Crystal record: Ag2Ge4Sb5As (Cm)

This crystal was modelled from CuGe2As3 (Imm2) by replacing 83.3% of the As by Sb in an ordered pattern, then replacing Cu by Ag.

Structure relaxed by r2SCAN in our DFT code. Relaxed separately: the hybrid HSE06 (our DFT code) and PBEsol (our DFT code).

Computing times, on virtual CPUs of a shared AMD EPYC server
Method | k-points | One run
r2SCAN (our DFT code) | 5×5×5 | 1.9 min on 2 CPUs
PBEsol (our DFT code) | 5×5×5 | 2 min on 1 CPU
r2SCAN+SOC (our DFT code) | 5×5×5 | 2.1 min on 4 CPUs
HSE06 (our DFT code) | 5×5×5 | 94 s on 12 CPUs
HSEsol+SOC (our DFT code) | 5×5×5 | 9.6 min on 16 CPUs
One run is the wall time to compute the 12-atom cell from scratch, at fixed geometry with those k-points, plus any analysis of its bands, orbitals and charges, which differs between methods.

HSE06 tends to make a metal's bands too wide and its moments too large, so a GGA is often nearer to measurement. The density of states is a broadened average over interpolated bands, and can be 20% or more from the value at the Fermi level itself.

The crystal is monoclinic (Cm). Its primitive cell in POSCAR format:
Ag2Ge4Sb5As
1.0
2.1504 -6.4315 3.1356
-2.1504 -6.4315 -3.1356
4.2915 0 -6.2648
Ag Ge Sb As
2 4 5 1
Direct
0.989 0.011 0.9765
0.5183 0.4817 0.5142
0.8268 0.8552 0.5144
0.3189 0.3459 0.0149
0.6541 0.6811 0.0149
0.1448 0.1732 0.5144
0.3671 0.6329 0.1335
0.0265 0.2969 0.1324
0.5357 0.7982 0.6349
0.7031 0.9735 0.1324
0.2018 0.4643 0.6349
0.8778 0.1222 0.6187

Property | r2SCAN | HSE06 | PBEsol
Formation energy (eV/atom) | 0.100 | 0.084 | 0.132
Volume per atom (Å³) | 28.86 | 28.82 | 28.39
Bulk modulus (GPa) | n/a | n/a | 54
Density of states within 0.4 eV of E_F (states/eV per atom) | 0.18 | 0.12 | 0.21
Shear modulus (GPa) | n/a | n/a | 19
Debye temperature from elasticity (K) | n/a | n/a | 200

It has no band gap in r2SCAN. It has none in HSE06 or HSEsol+SOC either. The machine-learned potential SevenNet-0 disagrees on the Debye temperature from elasticity, giving 102 K. r2SCAN-L in the program VASP has no result, as it failed a test of convergence.

At 0 K, r2SCAN finds no imaginary vibration at the zone centre. In r2SCAN it is unstable against its elements.